Monoclinic TaNb3Pt4Si4 from first principles

TaNb3Pt4Si4 was modelled from NbPtSi (Pnma) by replacing 25% of the Nb by Ta in an ordered pattern.

The geometry is from r2SCAN (VASP, 450 eV cutoff) under symmetry constraints. Values from PBEsol (VASP) and the machine-learned potential PET-OMat-S follow a separate relaxation.

Computing times, on virtual CPUs of a shared Intel Xeon server
Method | k-points | One run
r2SCAN (VASP) | 5×8×4 | not given
r2SCAN (GPAW) | 5×8×4 | 4.4 min on 8 CPUs
PBEsol (VASP) | 5×8×4 | not given
OFR2 (VASP) | 5×8×4 | not given
PET-OMat-S | n/a | under 1 s on 1 CPU
One run is the wall time to compute the 12-atom cell from scratch, at fixed geometry with those k-points, plus any analysis of its bands, orbitals and charges, which differs between methods.

The density of states is a broadened average over interpolated bands, and can be 20% or more from the value at the Fermi level itself.

The crystal is monoclinic, Pm (No. 6), with a = 6.457 Å, b = 3.816 Å, c = 7.387 Å, β = 90.0°. Its sites are Si 1b (0.771, 1/2, 0.628), 1a (0.230, 0, 0.374), 1a (0.731, 0, 0.125), 1b (0.270, 1/2, 0.873); Ta 1b (0.527, 1/2, 0.337); Nb 1a (0.474, 0, 0.663), 1a (0.974, 0, 0.836), 1b (0.027, 1/2, 0.164); Pt 1b (0.651, 1/2, 0.935), 1a (0.349, 0, 0.068), 1a (0.847, 0, 0.433), 1b (0.152, 1/2, 0.565).

Property | Method and value
Formation energy (eV/atom) | r2SCAN gives −0.837, PBEsol gives −0.850, PET-OMat-S gives −0.806
Volume per atom (Å³) | r2SCAN gives 15.17, PBEsol gives 14.95, PET-OMat-S gives 15.38
Bulk modulus (GPa) | PET-OMat-S gives 215
Density of states within 0.4 eV of E_F (states/eV per atom) | r2SCAN gives 0.51, PBEsol gives 0.56

It has no band gap in r2SCAN, and the states at the Fermi level are mainly Nb d and Pt d.

At 0 K, PET-OMat-S finds no imaginary vibration in a supercell of 48 atoms.